CaGa2Sn (Pnma)

The starting structure is a calculated one from the Alexandria database (agm005694894).

The geometry is from r2SCAN (our DFT code, 500 eV cutoff) under symmetry constraints. Values from PBEsol (our DFT code), the machine-learned potential PET-OMAD-S and r2SCAN+D3(BJ) (our DFT code) follow a separate relaxation.

Computing times, on virtual CPUs of a shared AMD EPYC server
Method | k-points | One run
r2SCAN (our DFT code) | 5×7×3 | 84 s on 1 CPU
r2SCAN (VASP) | 5×7×3 | not given
PBEsol (our DFT code) | 5×7×3 | 63 s on 1 CPU
r2SCAN+D3(BJ) (our DFT code) | 5×7×3 | 57 s on 1 CPU
v2-sregTM (VASP) | 5×7×3 | not given
HSE06 (our DFT code) | 5×7×3 | 60 s on 8 CPUs
HISS (our DFT code) | 5×7×3 | 65 s on 8 CPUs
PET-OMAD-S | n/a | under 1 s on 1 CPU
One run is the wall time to compute the 16-atom cell from scratch, at fixed geometry with those k-points, plus any analysis of its bands, orbitals and charges, which differs between methods.

The density of states is a broadened average over interpolated bands, and can be 20% or more from the value at the Fermi level itself.

The crystal is orthorhombic (Pnma). Its primitive cell in POSCAR format:
CaGa2Sn
1.0
7.2706 0 0
0 4.5955 0
0 0 11.3064
Ca Ga Sn
4 8 4
Direct
0.6389 0.25 0.6391
0.3611 0.75 0.3609
0.8611 0.75 0.1391
0.1389 0.25 0.8609
0.5283 0.25 0.1612
0.4717 0.75 0.8388
0.9717 0.75 0.6612
0.0283 0.25 0.3388
0.6589 0.25 0.362
0.3411 0.75 0.638
0.8411 0.75 0.862
0.1589 0.25 0.138
0.6625 0.25 0.9332
0.3375 0.75 0.0668
0.8375 0.75 0.4332
0.1625 0.25 0.5668

Property | r2SCAN | PBEsol | PET-OMAD-S | r2SCAN+D3(BJ)
Formation energy (eV/atom) | −0.389 | −0.386 | −0.379 | −0.411
Volume per atom (Å³) | 23.61 | 22.94 | 22.90 | 23.05
Bulk modulus (GPa) | n/a | 44 | 40 | n/a
Density of states within 0.4 eV of E_F (states/eV per atom) | 0.24 | 0.29 | n/a | 0.24
Highest phonon at Γ (cm⁻¹) | n/a | 231 | 232 | n/a

It has no band gap in r2SCAN. It has none in HSE06 or HISS either.

At 0 K, PBEsol finds no imaginary vibration at the zone centre.